Relaxed structures: YNbO4

In YNbO4, a fraction x of the Nb atoms was replaced by V. Every composition used one cell of 12 atoms with 2 of these sites, and the atoms and the lattice relaxed.

Y2NbVO8 (I-4), relaxed in r2SCAN (VASP):
{"group": "I-4", "cell": {"a": 5.13, "c": 11.08}, "sites": [["Nb", "2b", 0, 0, 0.5], ["O", "8g", 0.1613, 0.2695, 0.4149], ["O", "8g", 0.163, 0.7336, 0.8341], ["V", "2d", 0, 0.5, 0.75], ["Y", "2a", 0, 0, 0], ["Y", "2c", 0, 0.5, 0.25]]}

Y2NbVO8 (I-4), relaxed in PBEsol (VASP):
{"group": "I-4", "cell": {"a": 5.103, "c": 10.996}, "sites": [["Nb", "2b", 0, 0, 0.5], ["O", "8g", 0.1627, 0.2701, 0.4143], ["O", "8g", 0.1648, 0.7337, 0.835], ["V", "2d", 0, 0.5, 0.75], ["Y", "2a", 0, 0, 0], ["Y", "2c", 0, 0.5, 0.25]]}
